Relaxed structures: Hf2Ti2SSe7

The amount of Sc in Hf2Ti2SSe7 was varied, by putting it in place of one Ti atom (site 2 of 2) in cells of 48 and 24 atoms. In each cell the atoms and the lattice relaxed.

Hf2Ti2SSe7 (P3m1), relaxed in HSE06+D3(BJ):
{"group": "P3m1", "cell": {"a": 3.587, "c": 23.367}, "sites": [["Hf", "1b", "1/3", "2/3", 0.2489], ["Hf", "1b", "1/3", "2/3", 0.9989], ["S", "1a", 0, 0, 0.1879], ["Se", "1a", 0, 0, 0.439], ["Se", "1a", 0, 0, 0.6838], ["Se", "1a", 0, 0, 0.9296], ["Se", "1c", "2/3", "1/3", 0.0681], ["Se", "1c", "2/3", "1/3", 0.319], ["Se", "1c", "2/3", "1/3", 0.5654], ["Se", "1c", "2/3", "1/3", 0.8102], ["Ti", "1b", "1/3", "2/3", 0.5022], ["Ti", "1b", "1/3", "2/3", 0.747]]}

Sc substituting for Ti (site 2 of 2) in Hf2Ti2SSe7 (P3m1), 12.5% Sc, relaxed in r2SCAN+D3(BJ):
{"group": "P3m1", "cell": {"a": 7.309, "c": 24.092}, "sites": [["Hf", "1a", 0, 0, 0.2491], ["Hf", "1a", 0, 0, 0.9989], ["Hf", "3d", 0, 0.5, 0.9988], ["Hf", "3d", 0.5, 0, 0.2488], ["S", "1b", "1/3", "2/3", 0.1905], ["S", "3d", 0.3329, 0.1665, 0.1906], ["Sc", "1a", 0, 0, 0.5028], ["Se", "1b", "1/3", "2/3", 0.4415], ["Se", "1b", "1/3", "2/3", 0.6859], ["Se", "1b", "1/3", "2/3", 0.9324], ["Se", "1c", "2/3", "1/3", 0.065], ["Se", "1c", "2/3", "1/3", 0.3157], ["Se", "1c", "2/3", "1/3", 0.5645], ["Se", "1c", "2/3", "1/3", 0.8077], ["Se", "3d", 0.1665, 0.333, 0.8076], ["Se", "3d", 0.1667, 0.3333, 0.065], ["Se", "3d", 0.1668, 0.3336, 0.316], ["Se", "3d", 0.1731, 0.3463, 0.5652], ["Se", "3d", 0.3333, 0.1667, 0.9325], ["Se", "3d", 0.3337, 0.1668, 0.6855], ["Se", "3d", 0.3462, 0.1731, 0.4407], ["Ti", "1a", 0, 0, 0.7463], ["Ti", "3d", 0.5, 0, 0.7466], ["Ti", "3d", 0.5001, 0.0002, 0.5026]]}

Sc substituting for Ti (site 2 of 2) in Hf2Ti2SSe7 (P3m1), 12.5% Sc, relaxed in rVV10:
{"group": "P3m1", "cell": {"a": 7.394, "c": 24.192}, "sites": [["Hf", "1a", 0, 0, 0.2485], ["Hf", "1a", 0, 0, 0.9994], ["Hf", "3d", 0, 0.5, 0.9994], ["Hf", "3d", 0.5, 0, 0.2481], ["S", "1b", "1/3", "2/3", 0.1895], ["S", "3d", 0.3329, 0.1664, 0.1896], ["Sc", "1a", 0, 0, 0.5023], ["Se", "1b", "1/3", "2/3", 0.4399], ["Se", "1b", "1/3", "2/3", 0.6853], ["Se", "1b", "1/3", "2/3", 0.932], ["Se", "1c", "2/3", "1/3", 0.0667], ["Se", "1c", "2/3", "1/3", 0.3162], ["Se", "1c", "2/3", "1/3", 0.5648], ["Se", "1c", "2/3", "1/3", 0.8091], ["Se", "3d", 0.1665, 0.3329, 0.809], ["Se", "3d", 0.1667, 0.3333, 0.0667], ["Se", "3d", 0.1669, 0.3337, 0.3166], ["Se", "3d", 0.1729, 0.3458, 0.5654], ["Se", "3d", 0.3333, 0.1667, 0.932], ["Se", "3d", 0.3337, 0.1668, 0.6849], ["Se", "3d", 0.3455, 0.1728, 0.4392], ["Ti", "1a", 0, 0, 0.7468], ["Ti", "3d", 0.5, 0.0001, 0.747], ["Ti", "3d", 0.5001, 0.0003, 0.502]]}

Sc substituting for Ti (site 2 of 2) in Hf2Ti2SSe7 (P3m1), 25% Sc, relaxed in r2SCAN+D3(BJ):
24
Lattice="3.6611 0 0 -1.8306 -3.1706 0 0 0 -48.3549" pbc="T T T"
Hf 0 0 -48.338
Se 1.831 -1.057 -46.74
Se 0 -2.114 -43.71
Ti 0 0 -42.242
Se 1.831 -1.057 -40.771
Se 0 -2.114 -37.786
Ti 0 0 -36.317
Se 1.831 -1.057 -34.847
Se 0 -2.114 -31.794
Hf 0 0 -30.178
S 1.831 -1.057 -28.78
Se 0 -2.114 -25.741
Hf 0 0 -24.147
Se 1.831 -1.057 -22.552
Se 0 -2.114 -19.541
Ti 0 0 -18.073
Se 1.831 -1.057 -16.609
Se 0 -2.114 -13.766
Sc 0 0 -12.163
Se 1.831 -1.057 -10.572
Se 0 -2.114 -7.607
Hf 0 0 -5.996
S 1.831 -1.057 -4.592
Se 0 -2.114 -1.575

Sc substituting for Ti (site 2 of 2) in Hf2Ti2SSe7 (P3m1), 25% Sc, relaxed in rVV10:
24
Lattice="3.7027 0 0 -1.8513 -3.2066 0 0 0 -48.4939" pbc="T T T"
Hf 0 0 -48.457
Se 1.851 -1.069 -46.826
Se 0 -2.138 -43.845
Ti 0 0 -42.347
Se 1.851 -1.069 -40.846
Se 0 -2.138 -37.915
Ti 0 0 -36.414
Se 1.851 -1.069 -34.915
Se 0 -2.138 -31.926
Hf 0 0 -30.275
S 1.851 -1.069 -28.862
Se 0 -2.138 -25.885
Hf 0 0 -24.26
Se 1.851 -1.069 -22.632
Se 0 -2.138 -19.654
Ti 0 0 -18.158
Se 1.851 -1.069 -16.662
Se 0 -2.138 -13.814
Sc 0 0 -12.182
Se 1.851 -1.069 -10.566
Se 0 -2.138 -7.62
Hf 0 0 -5.973
S 1.851 -1.069 -4.554
Se 0 -2.138 -1.586

Sc substituting for Ti (site 2 of 2) in Hf2Ti2SSe7 (P3m1), 25% Sc, relaxed in HSE06+D3(BJ):
24
Lattice="3.6066 0 0 -1.8033 -3.1234 0 0 0 -46.6603" pbc="T T T"
Hf 0 0 -46.633
Se 1.803 -1.041 -45.016
Se 0 -2.082 -42.227
Ti 0 0 -40.759
Se 1.803 -1.041 -39.287
Se 0 -2.082 -36.513
Ti 0 0 -35.043
Se 1.803 -1.041 -33.573
Se 0 -2.082 -30.758
Hf 0 0 -29.127
S 1.803 -1.041 -27.709
Se 0 -2.082 -24.906
Hf 0 0 -23.296
Se 1.803 -1.041 -21.684
Se 0 -2.082 -18.916
Ti 0 0 -17.452
Se 1.803 -1.041 -15.985
Se 0 -2.082 -13.35
Sc 0 0 -11.741
Se 1.803 -1.041 -10.145
Se 0 -2.082 -7.41
Hf 0 0 -5.784
S 1.803 -1.041 -4.36
Se 0 -2.082 -1.579
